Relaxed structures: CuAl3

The crystal structure of CuAl3 was changed from P-3m1 to P4/mmm or Pm-3m. The composition was held, and the atoms and the lattice relaxed within each structure's symmetry.

CuAl3 (P-3m1), relaxed in PBE+D3(BJ) (GPAW):
{"group": "P-3m1", "cell": {"a": 2.773, "c": 8.711}, "sites": [["Al", "1b", 0, 0, 0.5], ["Al", "2d", "1/3", "2/3", 0.2345], ["Cu", "1a", 0, 0, 0]]}

CuAl3 (P-3m1), relaxed in PBE (SIESTA):
{"group": "P-3m1", "cell": {"a": 2.81, "c": 8.86}, "sites": [["Al", "1b", 0, 0, 0.5], ["Al", "2d", "1/3", "2/3", 0.2354], ["Cu", "1a", 0, 0, 0]]}

CuAl3 (P4/mmm), relaxed in PBE+D3(BJ) (GPAW):
{"group": "P4/mmm", "cell": {"a": 2.76, "c": 7.588}, "sites": [["Al", "1b", 0, 0, 0.5], ["Al", "2h", 0.5, 0.5, 0.226], ["Cu", "1a", 0, 0, 0]]}

CuAl3 (Pm-3m), relaxed in PBE+D3(BJ) (GPAW):
{"group": "Pm-3m", "cell": {"a": 3.875}, "sites": [["Al", "3c", 0, 0.5, 0.5], ["Cu", "1a", 0, 0, 0]]}
